Computed properties of CsNaMg2As2 (P4mm)

CsNaMg2As2 was derived from CsNaMg2P2 (P4mm) by replacing P by As.

Method
The geometry is from r2SCAN (VASP, 450 eV cutoff) under symmetry constraints. Single-point runs followed with the hybrid HSE06 (VASP).

Computing times, on virtual CPUs of a shared AMD EPYC server
Method | k-points | One run
r2SCAN (VASP) | 5×5×3 | not given
SCAN (GPAW) | 5×5×3 | 3.2 min on 2 CPUs
M05-2X (VASP) | 3×3×2 | not given
HSE06 (VASP) | 3×3×2 | not given
One run is the wall time to compute the 6-atom cell from scratch, at fixed geometry with those k-points, plus any analysis of its bands, orbitals and charges, which differs between methods.

For the thermal conductivity, force constants were fitted to randomly displaced supercells, with k-meshes of their own, for the phonons' Boltzmann equation with three-phonon, four-phonon and isotope scattering. The crystal is perfect, ordered and at its 0 K volume, and conduction and scattering by electrons are left out. With r2SCAN or PBEsol, half of about 90 measured crystals came within a fifth and nine in ten within a factor of 2, not counting the softest and most anharmonic, for which no value is given. Heat that tunnels between modes is added, by Wigner's formula. Where no program gave Born charges under r2SCAN, PBEsol's were used, which in eleven tests changed a value by up to 4%. A random alloy can conduct several times less than an ordered one, and tens of times less if its masses differ widely. A learned potential lacks long-range dipole forces, and is typically 10 to 25% from DFT.

Structure
The crystal is tetragonal, P4mm (No. 99), with a = 4.477 Å, c = 8.712 Å. Its sites are Na 1b (1/2, 1/2, 0.350); Mg 2c (0, 1/2, 0.617); As 1a (0, 0, 0.435), 1b (1/2, 1/2, 0.780); Cs 1a (0, 0, 0.997).

Stability
At 0 K, PBEsol in the program VASP finds no imaginary vibration at the zone centre.

Properties
Method | Band gap (eV) | Formation energy (eV/atom) | Volume per atom (Å³) | Mean lattice thermal conductivity at 300 K (W/(m K))
r2SCAN | 1.22 | −0.784 | 29.11 | 1.96
HSE06 | 1.41 | n/a | n/a | n/a

In r2SCAN the gap is indirect; the valence edge is mainly As p; the conduction edge is mainly As s and Na s. M05-2X typically makes a semiconductor's gap 2.1 eV too wide. The hybrid M05-2X in the program VASP disagrees on the band gap, giving 3.35 eV. All-electron LDA in the program FLEUR disagrees on the band gap, giving 0.59 eV.